Relaxed structures: Mo3Ni

In Mo3Ni, one Ni atom in 8 was replaced by Co or Pd. All runs used one cell of 32 atoms, in which the atoms and the lattice relaxed.

Mo3Ni (Pm-3n), relaxed in r2SCAN+rVV10:
{"group": "Pm-3n", "cell": {"a": 4.845}, "sites": [["Mo", "6c", 0, 0.5, 0.25], ["Ni", "2a", 0, 0, 0]]}

Mo3Ni (Pm-3n), relaxed in HSE06:
{"group": "Pm-3n", "cell": {"a": 4.831}, "sites": [["Mo", "6c", 0, 0.5, 0.25], ["Ni", "2a", 0, 0, 0]]}

Co substituting for Ni in Mo3Ni (Pm-3n), 1 in 8, relaxed in r2SCAN:
{"group": "Im-3", "cell": {"a": 9.712}, "sites": [["Co", "2a", 0, 0, 0], ["Mo", "24g", 0, 0.2497, 0.375], ["Mo", "24g", 0, 0.2499, 0.1247], ["Ni", "6b", 0, 0, 0.5], ["Ni", "8c", 0.25, 0.25, 0.25]]}

Co substituting for Ni in Mo3Ni (Pm-3n), 1 in 8, relaxed in PBEsol:
{"group": "Im-3", "cell": {"a": 9.66}, "sites": [["Co", "2a", 0, 0, 0], ["Mo", "24g", 0, 0.2497, 0.375], ["Mo", "24g", 0, 0.2498, 0.1247], ["Ni", "6b", 0, 0, 0.5], ["Ni", "8c", 0.25, 0.25, 0.25]]}

Co substituting for Ni in Mo3Ni (Pm-3n), 1 in 8, relaxed in r2SCAN+rVV10:
{"group": "Im-3", "cell": {"a": 9.688}, "sites": [["Co", "2a", 0, 0, 0], ["Mo", "24g", 0, 0.2497, 0.375], ["Mo", "24g", 0, 0.2499, 0.1247], ["Ni", "6b", 0, 0, 0.5], ["Ni", "8c", 0.25, 0.25, 0.25]]}

Co substituting for Ni in Mo3Ni (Pm-3n), 1 in 8, relaxed in HSE06:
{"group": "Im-3", "cell": {"a": 9.66}, "sites": [["Co", "2a", 0, 0, 0], ["Mo", "24g", 0, 0.2498, 0.3749], ["Mo", "24g", 0, 0.25, 0.1245], ["Ni", "6b", 0, 0, 0.5], ["Ni", "8c", 0.25, 0.25, 0.25]]}

Pd substituting for Ni in Mo3Ni (Pm-3n), 1 in 8, relaxed in r2SCAN:
{"group": "Im-3", "cell": {"a": 9.744}, "sites": [["Mo", "24g", 0, 0.2496, 0.3749], ["Mo", "24g", 0, 0.2549, 0.1259], ["Ni", "6b", 0, 0, 0.5], ["Ni", "8c", 0.25, 0.25, 0.25], ["Pd", "2a", 0, 0, 0]]}

Pd substituting for Ni in Mo3Ni (Pm-3n), 1 in 8, relaxed in PBEsol:
{"group": "Im-3", "cell": {"a": 9.691}, "sites": [["Mo", "24g", 0, 0.2496, 0.3749], ["Mo", "24g", 0, 0.2546, 0.1259], ["Ni", "6b", 0, 0, 0.5], ["Ni", "8c", 0.25, 0.25, 0.25], ["Pd", "2a", 0, 0, 0]]}

Pd substituting for Ni in Mo3Ni (Pm-3n), 1 in 8, relaxed in r2SCAN+rVV10:
{"group": "Im-3", "cell": {"a": 9.72}, "sites": [["Mo", "24g", 0, 0.2496, 0.3749], ["Mo", "24g", 0, 0.2548, 0.1259], ["Ni", "6b", 0, 0, 0.5], ["Ni", "8c", 0.25, 0.25, 0.25], ["Pd", "2a", 0, 0, 0]]}

Pd substituting for Ni in Mo3Ni (Pm-3n), 1 in 8, relaxed in HSE06:
{"group": "Im-3", "cell": {"a": 9.693}, "sites": [["Mo", "24g", 0, 0.2497, 0.3748], ["Mo", "24g", 0, 0.2551, 0.1259], ["Ni", "6b", 0, 0, 0.5], ["Ni", "8c", 0.25, 0.25, 0.25], ["Pd", "2a", 0, 0, 0]]}
